Cs4Rb4ZnHgBi4 (C2/m)

Cs4Rb4ZnHgBi4 was derived from Cs2Rb2HgBi2 (R-3m) by replacing 50% of the Hg by Zn in an ordered pattern.

Method
Structure relaxed by HSE06 in our DFT code. Relaxed separately: r2SCAN (our DFT code), r2SCAN+SOC (our DFT code) and the machine-learned potential PET-MAD-S 1.6.

Computing times, on virtual CPUs of a shared AMD EPYC server
Method | k-points | One run
HSE06 (our DFT code) | 4×2×4 | 73 s on 6 CPUs
r2SCAN (our DFT code) | 4×2×4 | 2.1 min on 2 CPUs
r2SCAN+SOC (our DFT code) | 4×2×4 | 49 s on 8 CPUs
DD-RSH-CAM (our DFT code) | 2×1×2 | 56 s on 2 CPUs
PET-MAD-S 1.6 | n/a | under 1 s on 1 CPU
One run is the wall time to compute the 14-atom cell from scratch, at fixed geometry with those k-points, plus any analysis of its bands, orbitals and charges, which differs between methods. One run of DD-RSH-CAM (our DFT code) leaves out the run for its permittivity.

Structure
The crystal is monoclinic, C2/m (No. 12), with a = 21.553 Å, b = 6.478 Å, c = 11.226 Å, β = 100.1°. Its sites are Rb 4i (0.0722, 0, 0.6894), 4i (0.5669, 0, 0.1893); Cs 4i (0.3106, 0, 0.0999), 4i (0.1880, 0, 0.3918); Zn 2a (0, 0, 0); Hg 2d (0, 1/2, 1/2); Bi 4i (0.1216, 0, 0.0390), 4i (0.3706, 0, 0.4563).

Stability
At 0 K, PBEsol in our DFT code finds no imaginary vibration at the zone centre.

Properties
Property | HSE06 | r2SCAN | r2SCAN+SOC | PET-MAD-S 1.6
Band gap (eV) | 0.85 | 0.71 | 0.43 | n/a
Formation energy (eV/atom) | −0.449 | −0.511 | −0.515 | −0.515
Volume per atom (Å³) | 55.11 | 54.29 | 54.11 | 54.56
Bulk modulus (GPa) | n/a | n/a | n/a | 9
Harmonic-mean electron mass (m_e) | 0.236 | 0.250 | 0.245 | n/a
Harmonic-mean hole mass (m_e) | n/a | n/a | 1.34 | n/a

In HSE06 the gap is direct in this ordered cell. The hybrid DD-RSH-CAM in our DFT code disagrees on the band gap, giving 1.26 eV. OFR2 in the program VASP has no result, as it failed a test of convergence.